Relaxed structures: TiTa

Films of TiTa with (100) faces were cut to different thicknesses. Each has the bulk's composition, and bare surfaces. The in-plane lattice was held at the bulk's, and all atoms relaxed.

The (100) surface of TiTa (Cmmm), 4.9 Å film, relaxed in PBEsol (GPAW):
6
Lattice="4.5952 0 0 0 4.5954 0 0 0 16.2334" pbc="T T F"
Ti 2.298 0 6.599
Ta 0 2.298 6.685
Ta 0 0 8.117
Ti 2.298 2.298 8.117
Ta 0 2.298 9.549
Ti 2.298 0 9.635

The (100) surface of TiTa (Cmmm), 6.5 Å film, relaxed in PBEsol (GPAW):
8
Lattice="4.5952 0 0 0 4.5954 0 0 0 17.8501" pbc="T T F"
Ti 2.298 0 6.582
Ta 0 2.298 6.664
Ta 0 0 8.129
Ti 2.298 2.298 8.106
Ti 2.298 0 9.745
Ta 0 2.298 9.721
Ta 0 0 11.187
Ti 2.298 2.298 11.268

The (100) surface of TiTa (Cmmm), 8.1 Å film, relaxed in PBEsol (GPAW):
10
Lattice="4.5952 0 0 0 4.5954 0 0 0 19.4668" pbc="T T F"
Ti 2.298 0 6.595
Ta 0 2.298 6.649
Ta 0 0 8.062
Ti 2.298 2.298 8.14
Ti 2.298 0 9.733
Ta 0 2.298 9.733
Ti 2.298 2.298 11.327
Ta 0 0 11.405
Ta 0 2.298 12.818
Ti 2.298 0 12.871

The (100) surface of TiTa (Cmmm), 9.7 Å film, relaxed in PBEsol (GPAW):
12
Lattice="4.5952 0 0 0 4.5954 0 0 0 21.0835" pbc="T T F"
Ti 2.298 0 6.596
Ta 0 2.298 6.652
Ta 0 0 8.071
Ti 2.298 2.298 8.116
Ta 0 2.298 9.676
Ti 2.298 0 9.755
Ti 2.298 2.298 11.328
Ta 0 0 11.407
Ti 2.298 0 12.968
Ta 0 2.298 13.012
Ta 0 0 14.432
Ti 2.298 2.298 14.488
